Relaxed structures: Sc3AgGa2

In Sc3AgGa2, every Sc atom was replaced by Ti, Y, Lu or Hf. Each began in the structure of Sc3AgGa2, and the atoms and the lattice relaxed within its symmetry.

Sc3AgGa2 (P4/mmm), relaxed in optPBE-vdW (VASP):
{"group": "P4/mmm", "cell": {"a": 3.306, "c": 10.667}, "sites": [["Ag", "1d", 0.5, 0.5, 0.5], ["Ga", "2h", 0.5, 0.5, 0.1672], ["Sc", "1a", 0, 0, 0], ["Sc", "2g", 0, 0, 0.3264]]}

Sc3AgGa2 (P4/mmm), relaxed in optB88-vdW (CP2K):
{"group": "P4/mmm", "cell": {"a": 3.298, "c": 10.628}, "sites": [["Ag", "1d", 0.5, 0.5, 0.5], ["Ga", "2h", 0.5, 0.5, 0.1676], ["Sc", "1a", 0, 0, 0], ["Sc", "2g", 0, 0, 0.3266]]}

Ti3AgGa2 (P4/mmm), relaxed in PBEsol (our DFT code):
{"group": "P4/mmm", "cell": {"a": 2.8, "c": 11.849}, "sites": [["Ag", "1d", 0.5, 0.5, 0.5], ["Ga", "2h", 0.5, 0.5, 0.1636], ["Ti", "1a", 0, 0, 0], ["Ti", "2g", 0, 0, 0.323]]}

Ti3AgGa2 (P4/mmm), relaxed in r2SCAN+D3(BJ) (our DFT code):
{"group": "P4/mmm", "cell": {"a": 2.797, "c": 11.915}, "sites": [["Ag", "1d", 0.5, 0.5, 0.5], ["Ga", "2h", 0.5, 0.5, 0.1631], ["Ti", "1a", 0, 0, 0], ["Ti", "2g", 0, 0, 0.3221]]}

Ti3AgGa2 (P4/mmm), relaxed in HSE06 (our DFT code):
{"group": "P4/mmm", "cell": {"a": 2.801, "c": 12.2}, "sites": [["Ag", "1d", 0.5, 0.5, 0.5], ["Ga", "2h", 0.5, 0.5, 0.163], ["Ti", "1a", 0, 0, 0], ["Ti", "2g", 0, 0, 0.3208]]}

Y3AgGa2 (P4/mmm), relaxed in PBEsol (our DFT code):
{"group": "P4/mmm", "cell": {"a": 3.481, "c": 11.037}, "sites": [["Ag", "1d", 0.5, 0.5, 0.5], ["Ga", "2h", 0.5, 0.5, 0.1687], ["Y", "1a", 0, 0, 0], ["Y", "2g", 0, 0, 0.3289]]}

Y3AgGa2 (P4/mmm), relaxed in r2SCAN+D3(BJ) (our DFT code):
{"group": "P4/mmm", "cell": {"a": 3.511, "c": 11.047}, "sites": [["Ag", "1d", 0.5, 0.5, 0.5], ["Ga", "2h", 0.5, 0.5, 0.1692], ["Y", "1a", 0, 0, 0], ["Y", "2g", 0, 0, 0.3299]]}

Y3AgGa2 (P4/mmm), relaxed in HSE06 (our DFT code):
{"group": "P4/mmm", "cell": {"a": 3.541, "c": 11.149}, "sites": [["Ag", "1d", 0.5, 0.5, 0.5], ["Ga", "2h", 0.5, 0.5, 0.1689], ["Y", "1a", 0, 0, 0], ["Y", "2g", 0, 0, 0.3291]]}

Lu3AgGa2 (P4/mmm), relaxed in PBEsol (our DFT code):
{"group": "P4/mmm", "cell": {"a": 3.456, "c": 10.429}, "sites": [["Ag", "1d", 0.5, 0.5, 0.5], ["Ga", "2h", 0.5, 0.5, 0.1658], ["Lu", "1a", 0, 0, 0], ["Lu", "2g", 0, 0, 0.3292]]}

Lu3AgGa2 (P4/mmm), relaxed in r2SCAN+D3(BJ) (our DFT code):
{"group": "P4/mmm", "cell": {"a": 3.463, "c": 10.475}, "sites": [["Ag", "1d", 0.5, 0.5, 0.5], ["Ga", "2h", 0.5, 0.5, 0.1664], ["Lu", "1a", 0, 0, 0], ["Lu", "2g", 0, 0, 0.3292]]}

Lu3AgGa2 (P4/mmm), relaxed in HSE06 (our DFT code):
{"group": "P4/mmm", "cell": {"a": 3.479, "c": 10.887}, "sites": [["Ag", "1d", 0.5, 0.5, 0.5], ["Ga", "2h", 0.5, 0.5, 0.1678], ["Lu", "1a", 0, 0, 0], ["Lu", "2g", 0, 0, 0.3298]]}

Hf3AgGa2 (P4/mmm), relaxed in PBEsol (our DFT code):
{"group": "P4/mmm", "cell": {"a": 2.991, "c": 12.039}, "sites": [["Ag", "1d", 0.5, 0.5, 0.5], ["Ga", "2h", 0.5, 0.5, 0.1655], ["Hf", "1a", 0, 0, 0], ["Hf", "2g", 0, 0, 0.327]]}

Hf3AgGa2 (P4/mmm), relaxed in optPBE-vdW (VASP):
{"group": "P4/mmm", "cell": {"a": 3.04, "c": 12.226}, "sites": [["Ag", "1d", 0.5, 0.5, 0.5], ["Ga", "2h", 0.5, 0.5, 0.1653], ["Hf", "1a", 0, 0, 0], ["Hf", "2g", 0, 0, 0.3264]]}

Hf3AgGa2 (P4/mmm), relaxed in r2SCAN+D3(BJ) (our DFT code):
{"group": "P4/mmm", "cell": {"a": 2.994, "c": 12.107}, "sites": [["Ag", "1d", 0.5, 0.5, 0.5], ["Ga", "2h", 0.5, 0.5, 0.1652], ["Hf", "1a", 0, 0, 0], ["Hf", "2g", 0, 0, 0.3261]]}

Hf3AgGa2 (P4/mmm), relaxed in HSE06 (our DFT code):
{"group": "P4/mmm", "cell": {"a": 3.016, "c": 12.307}, "sites": [["Ag", "1d", 0.5, 0.5, 0.5], ["Ga", "2h", 0.5, 0.5, 0.1651], ["Hf", "1a", 0, 0, 0], ["Hf", "2g", 0, 0, 0.3254]]}

Hf3AgGa2 (P4/mmm), relaxed in optB88-vdW (CP2K):
{"group": "P4/mmm", "cell": {"a": 3.041, "c": 12.199}, "sites": [["Ag", "1d", 0.5, 0.5, 0.5], ["Ga", "2h", 0.5, 0.5, 0.1653], ["Hf", "1a", 0, 0, 0], ["Hf", "2g", 0, 0, 0.3264]]}

Y3AgGa2 (P4/mmm), held on the lattice of Sc3AgGa2, relaxed in r2SCAN (our DFT code):
{"group": "P4/mmm", "cell": {"a": 3.359, "c": 10.16}, "sites": [["Ag", "1d", 0.5, 0.5, 0.5], ["Ga", "2h", 0.5, 0.5, 0.1657], ["Y", "1a", 0, 0, 0], ["Y", "2g", 0, 0, 0.3267]]}

Y3AgGa2 (P4/mmm), held on the lattice of Sc3AgGa2, relaxed in PBEsol (our DFT code):
{"group": "P4/mmm", "cell": {"a": 3.324, "c": 10.079}, "sites": [["Ag", "1d", 0.5, 0.5, 0.5], ["Ga", "2h", 0.5, 0.5, 0.1651], ["Y", "1a", 0, 0, 0], ["Y", "2g", 0, 0, 0.3263]]}

Y3AgGa2 (P4/mmm), held on the lattice of Sc3AgGa2, relaxed in r2SCAN+D3(BJ) (our DFT code):
{"group": "P4/mmm", "cell": {"a": 3.334, "c": 10.101}, "sites": [["Ag", "1d", 0.5, 0.5, 0.5], ["Ga", "2h", 0.5, 0.5, 0.1655], ["Y", "1a", 0, 0, 0], ["Y", "2g", 0, 0, 0.3265]]}

Y3AgGa2 (P4/mmm), held on the lattice of Sc3AgGa2, relaxed in HSE06 (our DFT code):
{"group": "P4/mmm", "cell": {"a": 3.325, "c": 10.46}, "sites": [["Ag", "1d", 0.5, 0.5, 0.5], ["Ga", "2h", 0.5, 0.5, 0.1666], ["Y", "1a", 0, 0, 0], ["Y", "2g", 0, 0, 0.3265]]}
